Al2SeS (P-6m2)

Al2SeS was derived from Ga2SeS (P-6m2; itself made from GaS by substitution) by replacing Ga by Al.

Method
Structure relaxed by PBE+D3(BJ) in our DFT code. Also run on that structure: G0W0@PBE (VASP), the hybrid HSE06@PBE (GPAW) and LDA (Quantum ESPRESSO).

Computing times, on virtual CPUs of a shared Intel Xeon (Granite Rapids) server
Method | k-points | One run
PBE+D3(BJ) (our DFT code) | 8×8×2 | 32 s on 1 CPU
LDA (Quantum ESPRESSO) | 8×8×2 | not given
HSE06@PBE (GPAW) | 5×5×1 | not given
G0W0@PBE (VASP) | 4×4×1 | not given
One run is the wall time to compute the 8-atom cell from scratch, at fixed geometry with those k-points, plus any analysis of its bands, orbitals and charges, which differs between methods.

The G0W0@PBE gap is rough, as its k-mesh is coarse. The HSE06@PBE k-mesh misses a band edge, which was reached by a step of 0.16 eV along the PBE+D3(BJ) bands. The formation energy's elemental references include the S8 molecule.

Properties
Property | Method and value
Band gap (eV) | PBE+D3(BJ) gives 1.20, G0W0@PBE gives 2.13, HSE06@PBE gives 1.95, LDA gives 1.10
Formation energy (eV/atom) | PBE+D3(BJ) gives −0.781
Volume per atom (Å³) | PBE+D3(BJ) gives 22.98
Bulk modulus (GPa) | PBE+D3(BJ) gives 32
Harmonic-mean electron mass (m_e) | PBE+D3(BJ) gives 0.505, LDA gives 0.486
Harmonic-mean hole mass (m_e) | PBE+D3(BJ) gives 0.52, LDA gives 0.48
Mean electronic permittivity | PBE+D3(BJ) gives 6.35
Shear modulus (GPa) | PBE+D3(BJ) gives 19
Highest TO phonon at Γ (cm⁻¹) | PBE+D3(BJ) gives 483

In PBE+D3(BJ) the gap is indirect; the valence edge is mainly Se p and S p.

Stability
At 0 K, PBE+D3(BJ) finds a vibration that is very soft or unstable, though PBE+D3(BJ) in the program GPAW finds no imaginary vibration at the zone centre.

Structure
The crystal is hexagonal, P-6m2 (No. 187), with a = 3.638 Å, c = 16.041 Å. Its sites are S 2g (0, 0, 0.1441); Al 2i (2/3, 1/3, 0.0801), 2g (0, 0, 0.4201); Se 2i (2/3, 1/3, 0.3443).